Relaxed structures: InGaAl2O6

One point defect at a time was put into InGaAl2O6: Ga-on-Al antisite (site 2 of 2); In vacancy; Ga interstitial. The perfect cell has 40 atoms. Its lattice was held, and the atoms relaxed.

InGaAl2O6 (R3), relaxed in PBE (VASP):
{"group": "R3", "cell": {"a": 5.054, "c": 13.737}, "sites": [["Al", "3a", 0, 0, 0.1527], ["Al", "3a", 0, 0, 0.847], ["Ga", "3a", 0, 0, 0.3609], ["In", "3a", 0, 0, 0.6344], ["O", "9b", 0.0041, 0.6897, 0.7563], ["O", "9b", 0.063, 0.3543, 0.912]]}

A neutral Ga-on-Al antisite (site 2 of 2) in InGaAl2O6 (R3), 40-atom cell, relaxed in PBE (VASP):
{"group": "R3", "cell": {"a": 10.108, "c": 13.737}, "sites": [["Al", "3a", 0, 0, 0.1528], ["Al", "9b", 0.0003, 0.5003, 0.8476], ["Al", "9b", 0.0023, 0.5008, 0.1529], ["Ga", "3a", 0, 0, 0.6394], ["Ga", "3a", 0, 0, 0.8519], ["Ga", "9b", 0.1672, 0.8313, 0.9735], ["In", "3a", 0, 0, 0.3654], ["In", "9b", 0.0008, 0.4999, 0.3661], ["O", "9b", 0.0014, 0.657, 0.243], ["O", "9b", 0.0028, 0.157, 0.2436], ["O", "9b", 0.0091, 0.1771, 0.5764], ["O", "9b", 0.0311, 0.8542, 0.0876], ["O", "9b", 0.0324, 0.3545, 0.0881], ["O", "9b", 0.1463, 0.6778, 0.0876], ["O", "9b", 0.1607, 0.1361, 0.7519], ["O", "9b", 0.1621, 0.4833, 0.5783]]}

A neutral In vacancy in InGaAl2O6 (R3), 40-atom cell, spin-polarized, relaxed in PBE (VASP):
{"group": "R3", "cell": {"a": 10.108, "c": 13.737}, "sites": [["Al", "3a", 0, 0, 0.1711], ["Al", "3a", 0, 0, 0.8493], ["Al", "9b", 0.1655, 0.3346, 0.1819], ["Al", "9b", 0.1663, 0.3354, 0.4856], ["Ga", "3a", 0, 0, 0.6389], ["Ga", "9b", 0.1729, 0.3501, 0.9731], ["In", "9b", 0.1685, 0.3373, 0.6976], ["O", "9b", 0.0018, 0.658, 0.2448], ["O", "9b", 0.0073, 0.164, 0.2405], ["O", "9b", 0.0116, 0.1775, 0.5743], ["O", "9b", 0.0304, 0.854, 0.09], ["O", "9b", 0.0318, 0.3562, 0.0856], ["O", "9b", 0.134, 0.6799, 0.0876], ["O", "9b", 0.155, 0.1358, 0.7539], ["O", "9b", 0.1654, 0.4899, 0.5768]]}

A neutral Ga interstitial in InGaAl2O6 (R3), 40-atom cell, relaxed in PBE (VASP):
41
Lattice="0 -5.8357 -4.5788 -5.0539 2.9179 -4.5788 5.0539 2.9179 -4.5788" pbc="T T T"
Al -0.024 -0.01 -11.253
O 0.584 -1.454 -10.294
O -1.578 0.184 -10.292
O 0.921 1.237 -10.291
Ga -2.433 -1.365 -9.653
Ga 2.353 -1.421 -9.652
Ga 0.007 2.753 -9.651
In -0.024 -0.01 -8.359
O 1.708 -2.569 -8.06
O -3.108 -0.231 -8.058
O 1.327 2.768 -8.058
O -1.128 -1.775 -8.018
O 2.056 -0.084 -8.016
O -1.001 1.827 -8.017
O -3.513 -2.845 -7.811
O 4.175 -1.613 -7.809
O -0.735 4.427 -7.812
Al 0.063 -2.913 -7.149
Al -2.582 1.365 -7.146
Al 2.447 1.516 -7.146
Al -2.535 -1.549 -6.728
Al 2.563 -1.415 -6.727
Al -0.101 2.932 -6.728
O 0.974 -4.113 -6.034
O 0.798 -1.509 -5.953
O -1.732 0.025 -5.952
O -4.07 1.179 -6.025
O 0.861 1.45 -5.952
O 3.029 2.899 -6.026
O -1.556 -2.96 -5.843
O 3.296 0.139 -5.842
O -1.813 2.789 -5.843
Ga -0.024 -0.011 -5.094
Ga 5.03 2.909 -4.579
In -0.018 -2.846 -4.204
In -2.483 1.401 -4.205
In 2.427 1.413 -4.204
O -0.991 -1.125 -3.483
O 1.426 -0.293 -3.485
O -0.506 1.386 -3.485
Al -0.023 -0.007 -2.327
